Crystal record: PdPtNi6 (P-3m1)

This crystal was built from PtNi3 (P63/mmc) by making a 2 + 2 superlattice of Pt and Pd (0001) planes.

VASP relaxed the cell in r2SCAN, with PBE PAW potentials (Ni, Pd, Pt), a 450 eV cutoff, Gaussian smearing of 0.1 eV. A copy was also relaxed with PBEsol (VASP) and the machine-learned potential PET-OMat-S.

Computing times, on virtual CPUs of a shared Intel Xeon server
Method | k-points | One run
r2SCAN (VASP) | 7×7×4 | not given
PBEsol (VASP) | 7×7×4 | not given
PET-OMat-S | n/a | under 1 s on 1 CPU
PBEsol+DMFT (w2dynamics) | 8×8×4 | 13 min on 16 CPUs
One run is the wall time to compute the 16-atom cell from scratch, at fixed geometry with those k-points, plus any analysis of its bands, orbitals and charges, which differs between methods. DMFT's k-points and times are for primitive cells, which can have fewer atoms, and one run covers its bands and all the iterations of its loop.

r2SCAN tends to overstate a metal's moments. The density of states is a broadened average over interpolated bands, and can be 20% or more from the value at the Fermi level itself. The spins were started parallel, and another order may lie lower.

Trigonal, P-3m1 (No. 164), with a = 5.128 Å, c = 8.355 Å
Ni 6i (0.1616, 0.3233, 0.374), 6i (0.3250, 0.1625, 0.124)
Pd 2d (2/3, 1/3, 0.380)
Pt 2d (1/3, 2/3, 0.128)

Property | Method and value
Formation energy (eV/atom) | r2SCAN gives −0.003, PBEsol gives 0.005, PET-OMat-S gives −0.004
Spin moment per atom (μB) | r2SCAN gives 0.71, PBEsol gives 0.55
Volume per atom (Å³) | r2SCAN gives 11.89, PBEsol gives 11.59, PET-OMat-S gives 12.07
Bulk modulus (GPa) | PET-OMat-S gives 197
Density of states within 0.4 eV of E_F (states/eV per atom) | r2SCAN gives 1.23, PBEsol gives 1.67

It has no band gap in r2SCAN, and the states at the Fermi level are mainly Ni d. Dynamical mean-field theory (PBEsol+DMFT in w2dynamics; U = 8.5 eV and J = 0.93 eV on Ni d; U = 5.1 eV and J = 0.7 eV on Pd d) describes the paramagnet at 600 K. Such results depend on U and J. The paramagnet is a Fermi liquid. It has a mass enhancement of 2.4 and no large unscreened d moment.

At 0 K, PET-OMat-S finds no imaginary vibration in a supercell of 64 atoms.